Relaxed structures: BaSrAg2Sb2

In BaSrAg2Sb2, a fraction x of the Sb atoms was replaced by As. Every composition used one cell of 12 atoms with 4 of these sites, and the atoms and the lattice relaxed.

BaSrAg2Sb2 (P-3m1), relaxed in HSE06:
{"group": "P-3m1", "cell": {"a": 4.833, "c": 8.971}, "sites": [["Ag", "2d", "1/3", "2/3", 0.7303], ["Ba", "1a", 0, 0, 0], ["Sb", "2d", "1/3", "2/3", 0.2589], ["Sr", "1b", 0, 0, 0.5]]}

Ba2Sr2Ag4Sb3As (Cm), relaxed in PBEsol (doubtful: it relaxed to a cell whose proportions differ from the given one's by over 8%):
{"group": "Cm", "cell": {"a": 19.268, "b": 4.71, "c": 8.155, "beta": 115.03}, "sites": [["Ag", "2a", 0.1311, 0, 0.7975], ["Ag", "2a", 0.1387, 0.5, 0.3051], ["Ag", "2a", 0.3646, 0, 0.709], ["Ag", "2a", 0.3663, 0.5, 0.1907], ["As", "2a", 0.3712, 0, 0.039], ["Ba", "2a", 0.4971, 0.5, 0.0035], ["Ba", "2a", 0.498, 0, 0.4905], ["Sb", "2a", 0.1274, 0.5, 0.9608], ["Sb", "2a", 0.1315, 0, 0.4644], ["Sb", "2a", 0.3702, 0.5, 0.5368], ["Sr", "2a", 0.2519, 0.5, 0.7593], ["Sr", "2a", 0.2521, 0, 0.2434]]}

Ba2Sr2Ag4Sb3As (Cm), relaxed in r2SCAN:
{"group": "Cm", "cell": {"a": 19.626, "b": 4.767, "c": 8.257, "beta": 114.87}, "sites": [["Ag", "2a", 0.1317, 0, 0.798], ["Ag", "2a", 0.1374, 0.5, 0.3039], ["Ag", "2a", 0.3652, 0, 0.7097], ["Ag", "2a", 0.3662, 0.5, 0.1906], ["As", "2a", 0.3707, 0, 0.0385], ["Ba", "2a", 0.4972, 0.5, 0.0031], ["Ba", "2a", 0.4981, 0, 0.4913], ["Sb", "2a", 0.1282, 0.5, 0.9615], ["Sb", "2a", 0.1312, 0, 0.4642], ["Sb", "2a", 0.37, 0.5, 0.5366], ["Sr", "2a", 0.252, 0, 0.2441], ["Sr", "2a", 0.252, 0.5, 0.7586]]}

BaSrAg2SbAs (C2/m), relaxed in PBEsol (doubtful: it relaxed to a cell whose proportions differ from the given one's by over 8%):
{"group": "C2/m", "cell": {"a": 19.136, "b": 4.646, "c": 8.054, "beta": 114.89}, "sites": [["Ag", "4i", 0.1133, 0.5, 0.9372], ["Ag", "4i", 0.1184, 0, 0.4638], ["As", "4i", 0.1201, 0, 0.7885], ["Ba", "4i", 0.2492, 0.5, 0.7623], ["Sb", "4i", 0.122, 0.5, 0.2884], ["Sr", "2a", 0, 0, 0], ["Sr", "2d", 0, 0.5, 0.5]]}

BaSrAg2SbAs (C2/m), relaxed in r2SCAN:
{"group": "C2/m", "cell": {"a": 19.458, "b": 4.703, "c": 8.153, "beta": 114.77}, "sites": [["Ag", "4i", 0.1138, 0.5, 0.9377], ["Ag", "4i", 0.1181, 0, 0.4634], ["As", "4i", 0.1199, 0, 0.7883], ["Ba", "4i", 0.2492, 0.5, 0.7615], ["Sb", "4i", 0.1214, 0.5, 0.2878], ["Sr", "2a", 0, 0, 0], ["Sr", "2d", 0, 0.5, 0.5]]}

Ba2Sr2Ag4SbAs3 (Cm), relaxed in PBEsol (doubtful: it relaxed to a cell whose proportions differ from the given one's by over 8%):
{"group": "Cm", "cell": {"a": 18.98, "b": 4.589, "c": 7.953, "beta": 114.76}, "sites": [["Ag", "2a", 0.1308, 0, 0.797], ["Ag", "2a", 0.1373, 0.5, 0.304], ["Ag", "2a", 0.3661, 0, 0.7117], ["Ag", "2a", 0.3673, 0.5, 0.1904], ["As", "2a", 0.128, 0.5, 0.9612], ["As", "2a", 0.1296, 0, 0.4627], ["As", "2a", 0.3706, 0, 0.0391], ["Ba", "2a", 0.0025, 0, 0.0081], ["Ba", "2a", 0.0029, 0.5, 0.4962], ["Sb", "2a", 0.3695, 0.5, 0.5356], ["Sr", "2a", 0.2476, 0.5, 0.7544], ["Sr", "2a", 0.2478, 0, 0.2397]]}

Ba2Sr2Ag4SbAs3 (Cm), relaxed in r2SCAN:
{"group": "Cm", "cell": {"a": 19.27, "b": 4.646, "c": 8.051, "beta": 114.69}, "sites": [["Ag", "2a", 0.1329, 0, 0.8098], ["Ag", "2a", 0.1339, 0.5, 0.2884], ["Ag", "2a", 0.3634, 0, 0.6967], ["Ag", "2a", 0.3689, 0.5, 0.2027], ["As", "2a", 0.13, 0.5, 0.9615], ["As", "2a", 0.37, 0.5, 0.5368], ["As", "2a", 0.3712, 0, 0.038], ["Ba", "2a", 0.4971, 0, 0.5035], ["Ba", "2a", 0.4976, 0.5, 0.9922], ["Sb", "2a", 0.1305, 0, 0.4644], ["Sr", "2a", 0.2522, 0.5, 0.7599], ["Sr", "2a", 0.2523, 0, 0.2459]]}

BaSrAg2As2 (P-3m1), relaxed in HSE06:
{"group": "P-3m1", "cell": {"a": 4.593, "c": 8.686}, "sites": [["Ag", "2d", "1/3", "2/3", 0.7333], ["As", "2d", "1/3", "2/3", 0.259], ["Ba", "1a", 0, 0, 0], ["Sr", "1b", 0, 0, 0.5]]}
